Relaxed structures: InGa3Al2N6

In InGa3Al2N6, every Ga atom was replaced by Sc or Y. Each began in the structure of InGa3Al2N6, and the atoms and the lattice relaxed within its symmetry.

InSc3Al2N6 (P3m1), relaxed in PBEsol (VASP) (doubtful):
{"group": "P3m1", "cell": {"a": 3.379, "c": 15.918}, "sites": [["Al", "1a", 0, 0, 0.1726], ["Al", "1b", "1/3", "2/3", 0.3204], ["In", "1a", 0, 0, 0.4874], ["N", "1a", 0, 0, 0.2909], ["N", "1a", 0, 0, 0.6247], ["N", "1a", 0, 0, 0.9681], ["N", "1b", "1/3", "2/3", 0.1418], ["N", "1b", "1/3", "2/3", 0.4392], ["N", "1b", "1/3", "2/3", 0.7959], ["Sc", "1a", 0, 0, 0.8362], ["Sc", "1b", "1/3", "2/3", 0.0087], ["Sc", "1b", "1/3", "2/3", 0.6639]]}

InY3Al2N6 (P3m1), relaxed in PBEsol (VASP):
{"group": "P3m1", "cell": {"a": 3.514, "c": 16.731}, "sites": [["Al", "1a", 0, 0, 0.1868], ["Al", "1b", "1/3", "2/3", 0.3228], ["In", "1a", 0, 0, 0.4758], ["N", "1a", 0, 0, 0.2979], ["N", "1a", 0, 0, 0.6053], ["N", "1a", 0, 0, 0.9723], ["N", "1b", "1/3", "2/3", 0.1589], ["N", "1b", "1/3", "2/3", 0.4355], ["N", "1b", "1/3", "2/3", 0.7875], ["Y", "1a", 0, 0, 0.8358], ["Y", "1b", "1/3", "2/3", 0.0208], ["Y", "1b", "1/3", "2/3", 0.6508]]}

InSc3Al2N6 (P3m1), held on the lattice of InGa3Al2N6, relaxed in PBEsol (VASP):
{"group": "P3m1", "cell": {"a": 3.21, "c": 15.738}, "sites": [["Al", "1a", 0, 0, 0.1734], ["Al", "1b", "1/3", "2/3", 0.3201], ["In", "1a", 0, 0, 0.4888], ["N", "1a", 0, 0, 0.29], ["N", "1a", 0, 0, 0.6216], ["N", "1a", 0, 0, 0.9675], ["N", "1b", "1/3", "2/3", 0.1422], ["N", "1b", "1/3", "2/3", 0.4363], ["N", "1b", "1/3", "2/3", 0.7942], ["Sc", "1a", 0, 0, 0.8387], ["Sc", "1b", "1/3", "2/3", 0.012], ["Sc", "1b", "1/3", "2/3", 0.6652]]}
